Crystal record: Mg5Pb3S4Se2Te2 (I4mm)

This crystal was derived from Pb4S2SeTe (P4mm; itself made from PbS by substitution) by replacing 62.5% of the Pb by Mg in an ordered pattern.

The geometry is from r2SCAN (VASP, 450 eV cutoff) under symmetry constraints. Values from PBEsol (VASP) and the machine-learned potential PET-OMat-S follow a separate relaxation.

Computing times, on virtual CPUs of a shared Intel Xeon server
Method | k-points | One run
r2SCAN (VASP) | 5×5×5 | not given
r2SCAN (GPAW) | 5×5×5 | 56 min on 8 CPUs
PBEsol (VASP) | 5×5×5 | not given
TASK (VASP) | 5×5×5 | not given
HSE06 (VASP) | 6×6×6 | not given
PET-OMat-S | n/a | under 1 s on 1 CPU
One run is the wall time to compute the 16-atom cell from scratch, at fixed geometry with those k-points, plus any analysis of its bands, orbitals and charges, which differs between methods. HSE06 (VASP) takes its exact exchange from every second k-point along each axis.

A machine-learned potential finds that this structure, once disturbed, distorts and gains at least 40 meV per atom. The formation energy's elemental references include the S8 molecule. The density of states is a broadened average over interpolated bands, and can be 20% or more from the value at the Fermi level itself.

Tetragonal, I4mm (No. 107), with a = 5.859 Å, c = 22.741 Å
S 2a (0, 0, 0.2562), 2a (0, 0, 0.7464), 4b (0, 1/2, 0.1278)
Se 2a (0, 0, 0.0031), 2a (0, 0, 0.4928)
Te 4b (0, 1/2, 0.3736)
Mg 4b (0, 1/2, 0.0071), 2a (0, 0, 0.3694), 4b (0, 1/2, 0.2442)
Pb 2a (0, 0, 0.8714), 2a (0, 0, 0.1306), 2a (0, 0, 0.6249)

Formation energy (eV/atom): r2SCAN gives −0.958, PBEsol gives −0.820, PET-OMat-S gives −0.790
Volume per atom (Å³): r2SCAN gives 24.39, PBEsol gives 23.82, PET-OMat-S gives 24.82
Density of states within 0.4 eV of E_F (states/eV per atom): r2SCAN gives 0.01, PBEsol gives 0.04

It has no band gap in r2SCAN. It has none in HSE06 either. TASK in the program VASP disagrees on the band gap, giving 0.62 eV.

At 0 K, PET-OMat-S finds it unstable, with imaginary vibration at the zone centre (down to 134i cm⁻¹).